Hexagonal Ru2Co3Zn5 from first principles

Ru2Co3Zn5 was built from Ru2Co3Cu5 (P-6m2; itself made from Co by substitution) by replacing Cu by Zn.

Method
The geometry is from PBE (VASP, 500 eV cutoff) under symmetry constraints. Values from the machine-learned potential SevenNet-0 follow a separate relaxation.

Computing times, on virtual CPUs of a shared server
Method | k-points | One run
PBE (VASP) | 14×14×2 | 4.5 min on 8 CPUs
SevenNet-0 | n/a | under 1 s on 1 CPU
One run is the wall time to compute the 10-atom cell from scratch, at fixed geometry with those k-points, plus any analysis of its bands, orbitals and charges, which differs between methods.

The density of states is a broadened average over interpolated bands, and can be 20% or more from the value at the Fermi level itself. The spins were started parallel, and another order may lie lower.

Properties
Property | PBE | SevenNet-0
Formation energy (eV/atom) | 0.066 | 0.049
Spin moment per atom (μB) | 0.32 | n/a
Volume per atom (Å³) | 13.20 | 13.38
Bulk modulus (GPa) | n/a | 109
Density of states at E_F (states/eV per atom) | 0.77 | n/a

It has no band gap in PBE, and the states at the Fermi level are mainly Co d and Ru d.

Stability
At 0 K, SevenNet-0 finds no imaginary vibration at the zone centre. In PBE it is unstable against its elements.

Structure
The crystal is hexagonal (P-6m2). Its primitive cell in fractional coordinates:
a, b, c = 2.671, 2.671, 21.378 Å; α, β, γ = 90°, 90°, 120°
Co 0.3333 0.6667 0.812
Co 0.3333 0.6667 0
Co 0.3333 0.6667 0.188
Zn 0.6667 0.3333 0.2834
Zn 0.3333 0.6667 0.3916
Zn 0.6667 0.3333 0.5
Zn 0.3333 0.6667 0.6084
Zn 0.6667 0.3333 0.7166
Ru 0.6667 0.3333 0.9047
Ru 0.6667 0.3333 0.0953